GdNiAl3 (I4mm)

This crystal was derived from GdCuAl3 (I4mm) by replacing Cu by Ni.

Structure relaxed by PBEsol in the program VASP. Relaxed separately: the machine-learned potential MACE-MPA-0.

Computing times, on virtual CPUs of a shared server
Method | k-points | One run
PBEsol (VASP) | 9×9×9 | 2.6 min on 6 CPUs
MACE-MPA-0 | n/a | under 1 s on 1 CPU
One run is the wall time to compute the 5-atom cell from scratch, at fixed geometry with those k-points, plus any analysis of its bands, orbitals and charges, which differs between methods.

The density of states is a broadened average over interpolated bands, and can be 20% or more from the value at the Fermi level itself. PBEsol: Without U the 4f levels lie too near the Fermi level. The spins were started parallel, and another order may lie lower.

Property | PBEsol | MACE-MPA-0
Formation energy (eV/atom) | −0.555 | −0.571
Spin moment per atom (μB) | 1.43 | n/a
Volume per atom (Å³) | 17.69 | 18.17
Bulk modulus (GPa) | n/a | 84
Density of states at E_F (states/eV per atom) | 0.50 | n/a

It has no band gap in PBEsol.

A sample of this composition has been made, with a cell that fits Pnma (Nallamuthu et al., 2016).

At 0 K, MACE-MPA-0 finds no imaginary vibration in a supercell of 40 atoms.

The crystal is tetragonal (I4mm). Its primitive cell in JSON:
{"lattice_angstrom": [[0.0, -4.1399, 0.0], [-4.1399, 0.0, 0.0], [2.07, -2.07, -5.1597]], "species": ["Al", "Al", "Al", "Ni", "Gd"], "fractional": [[0.4134, 0.5866, 0.1732], [0.2444, 0.2556, 0.5112], [0.7444, 0.7556, 0.5112], [0.6348, 0.3652, 0.7305], [0.9991, 0.0009, 0.0019]]}